Computed properties of Sc3Ru2Ni (Cmmm)

The starting structure is a calculated one from the Alexandria database (agm005708141).

Structure relaxed by r2SCAN in our DFT code. Relaxed separately: PBEsol (our DFT code).

Computing times, on virtual CPUs of a shared AMD EPYC server
Method | k-points | One run
r2SCAN (our DFT code) | 10×10×13 | 2 min on 1 CPU
PBEsol (our DFT code) | 10×10×13 | 71 s on 1 CPU
r2SCAN-L (VASP) | 10×10×13 | not given
r2SCAN+rVV10 (our DFT code) | 10×10×13 | 82 s on 1 CPU
HSE06 (our DFT code) | 8×8×11 | 58 s on 8 CPUs
One run is the wall time to compute the 6-atom cell from scratch, at fixed geometry with those k-points, plus any analysis of its bands, orbitals and charges, which differs between methods.

The properties listed below are for a state with no moment on Ni. The plasma energy is the unscreened one, from the bands' slopes on the Fermi surface, which was sampled on a fine grid of its own, and not on the k-mesh. It is not the plasmon's energy, which is shifted by transitions between bands. Among metals that have been measured, Drude fits to optical data mostly come within 10% of such values for simple and noble metals. They are up to about 40% lower for transition metals and their compounds, and lower still for strongly correlated ones. The mean over directions is a root mean square. The resistivity is only the part that phonons cause in a perfect, ordered crystal, by the Boltzmann equation with harmonic phonons and no thermal expansion. In tests, half of 74 compounds measured 1.1 to 2 times r2SCAN's value, or 1.2 to 2.1 times PBEsol's, in part from their defects. A quarter measured more, carbides often several times as much, and a few about a third less than was computed. The mean over directions is the inverse of the mean conductivity, and is near a polycrystal's value.

Method | Formation energy (eV/atom) | Volume per atom (Å³) | Resistivity from phonons at 300 K (mean over directions), in μΩ cm | Drude plasma energy (mean over directions), in eV
r2SCAN | −0.609 | 16.04 | 6.55 | 5.22
PBEsol | −0.551 | 15.64 | 6.51 | 5.09

It has no band gap in r2SCAN. It has none in HSE06 either.

At 0 K, r2SCAN finds no imaginary vibration in a supercell of 216 atoms.

Orthorhombic, Cmmm (No. 65), with a = 4.487 Å, b = 13.382 Å, c = 3.206 Å
Sc 2a (0, 0, 0), 4i (0, 0.3318, 0)
Ni 2c (0, 1/2, 1/2)
Ru 4j (0, 0.1643, 1/2)